Relaxed structures: HfN

Films of HfN with (001) faces were cut to different thicknesses. Each has the bulk's composition, and bare surfaces. The in-plane lattice was held at the bulk's, and all atoms relaxed.

The (001) surface of HfN (Fm-3m), 4.5 Å film, relaxed in PBEsol (VASP):
4
Lattice="3.175 0 0 0 3.175 0 0 0 15.2485" pbc="T T F"
N 1.588 1.588 6.464
Hf 0 0 6.573
Hf 1.588 1.588 8.676
N 0 0 8.785

The (001) surface of HfN (Fm-3m), 6.7 Å film, relaxed in PBEsol (VASP):
6
Lattice="3.175 0 0 0 3.175 0 0 0 17.497" pbc="T T F"
N 1.588 1.588 6.411
Hf 0 0 6.636
N 0 0 8.749
Hf 1.588 1.588 8.749
Hf 0 0 10.861
N 1.588 1.588 11.086

The (001) surface of HfN (Fm-3m), 9.0 Å film, relaxed in PBEsol (VASP):
8
Lattice="3.175 0 0 0 3.175 0 0 0 19.7456" pbc="T T F"
N 1.588 1.588 6.46
Hf 0 0 6.614
N 0 0 8.717
Hf 1.588 1.588 8.786
Hf 0 0 10.959
N 1.588 1.588 11.028
Hf 1.588 1.588 13.131
N 0 0 13.285

The (001) surface of HfN (Fm-3m), 11.2 Å film, relaxed in PBEsol (VASP):
10
Lattice="3.175 0 0 0 3.175 0 0 0 21.9941" pbc="T T F"
N 1.588 1.588 6.423
Hf 0 0 6.621
Hf 1.588 1.588 8.745
N 0 0 8.768
Hf 0 0 10.997
N 1.588 1.588 10.997
N 0 0 13.226
Hf 1.588 1.588 13.249
Hf 0 0 15.373
N 1.588 1.588 15.571
